GaScGe2O7 (C2)

This crystal was built from LaScGe2O7 (C2) by replacing La by Y, then replacing Y by Ga.

The geometry is from r2SCAN (our DFT code, 500 eV cutoff) under symmetry constraints. Single-point runs followed with the hybrid HSE06 (our DFT code). Values from PBEsol (our DFT code) follow a separate relaxation.

Computing times, on virtual CPUs of a shared AMD EPYC server
Method | k-points | One run
r2SCAN (our DFT code) | 5×5×6 | 66 s on 1 CPU
PBEsol (our DFT code) | 5×5×6 | 40 s on 1 CPU
r2SCAN+D3(BJ) (our DFT code) | 5×5×6 | 36 s on 1 CPU
TASK (VASP) | 5×5×6 | not given
HSE06 (our DFT code) | 3×3×3 | 46 s on 1 CPU
r2SCANh (our DFT code) | 3×3×3 | 54 s on 1 CPU
HSE06+BSE (VASP) | 4×4×5 | not given
One run is the wall time to compute the 11-atom cell from scratch, at fixed geometry with those k-points, plus any analysis of its bands, orbitals and charges, which differs between methods. The time of a method with +BSE in its name includes its semilocal bands and screening, but not the run whose gap it borrows.

An atom moved by 1.0 Å as the cell relaxed, so its bonds may not be those that it was built with.

The crystal is monoclinic (C2). Its primitive cell in extended XYZ format, in Å:
11
Lattice="3.1909 -4.254 -0.0543 3.1909 4.254 -0.0543 -0.8716 0 4.7617" pbc="T T T"
O 2.755 -1.313 2.327
O 3.53 2.318 1.197
O 1.98 2.318 3.456
O 4.682 -0.443 0.841
O 0.828 -0.443 3.812
O 4.326 0.926 3.669
O 1.184 0.926 0.985
Sc 3.191 0.686 -0.054
Ge 4.343 -1.85 1.853
Ge 1.167 -1.85 2.8
Ga 3.191 3.957 -0.054

Sc has 6 O at 2.07 to 2.27 Å; Ga has 6 O at 1.95 to 2.09 Å; Ge has 4 O at 1.74 to 1.77 Å.

Property | r2SCAN | HSE06 | PBEsol
Band gap (eV) | 4.23 | 5.37 | 3.46
Formation energy (eV/atom) | −2.318 | n/a | −2.181
Volume per atom (Å³) | 11.72 | n/a | 11.75
Mean static permittivity | 18.1 | n/a | n/a
Harmonic-mean electron mass (m_e) | 0.385 | n/a | 0.367

In r2SCAN the gap is direct; the valence edge is mainly O p. Excitons were added by the Bethe-Salpeter equation (HSE06+BSE, in VASP), on PBEsol bands moved rigidly to the gap of HSE06. The equation's k-mesh and limited bands can put its refractive index 5% off, or 10% near the absorption edge. HSE06's gap is often 1 to 3 eV too narrow in a wide-gap crystal, and about 1 eV in a thin film, which puts the excitons too low by as much, and an index up to 15% too high. In HSE06+BSE, the mean refractive index at 589 nm is 2.02.

At 0 K, r2SCAN finds no imaginary vibration at the zone centre, though PBEsol finds it unstable, with imaginary vibration at the zone centre (down to 26i cm⁻¹).